Cubic Na3Co4Si4 from first principles

The starting structure is that of Na3Pt4Ge4 (I-43m), with Pt replaced by Co, and Ge replaced by Si.

VASP relaxed the atoms and the lattice in PBE, with PBE PAW potentials (Na_pv, Si, Co), a 520 eV cutoff, Gaussian smearing of 0.1 eV and 5×5×5 k-points along the computed cell's own vectors. The spins are collinear and spin–orbit coupling is left out, so no moment has an orbital part. An atom's moment is the part within a sphere round it, so the atoms' moments needn't add up to the cell's.

Computing times, on virtual CPUs of a shared server
Method | k-points | Work | Runs | Total CPU time
PBE (VASP) | 5×5×5 | 1 cell of 11 atoms, relaxed | 5 | 63 min
A total includes any relaxation, mostly from another method's geometry, and further runs for band edges, spin states, other properties or references, whose cells and meshes can differ.

The PBE formation energy is against the pure elements, each relaxed by the same method, and has no fitted corrections. In a test on known compounds, such values lay typically 0.05 eV per atom from measured enthalpies, and over 0.18 in one case of ten. It doesn't show whether the crystal is stable against other compounds.

Property | Method and value
Net spin moment of the 11-atom cell | PBE gives 0.00 μB
Formation energy | PBE gives −0.201 eV/atom
Volume | PBE gives 15.89 Å³ per atom

In PBE the state given has no atom with a moment of 0.1 μB or more, and no gap or one of under 0.1 eV. Its spins started with sizes of 2.5 μB on Co. The crystal was first relaxed from a start with parallel spins, and two other patterns of signs were then tried at that geometry. Both ended with much the same moments as the first. An order that wasn't tried may lie lower. The relaxation kept the symmetry of the atoms and their starting spins. Any distortions of under 0.02 Å were then averaged out.

The crystal is cubic, I-43m (No. 217), with a = 7.045 Å. These and the sites are of the conventional cell, and the computed one has 11 atoms.

Element | Site | Position | Spin moment in PBE (μB)
Na | 6b | 0, 0, 1/2 | 0.00
Si | 8c | 0.3138, 0.3138, 0.3138 | 0.00
Co | 8c | 0.1299, 0.1299, 0.1299 | 0.00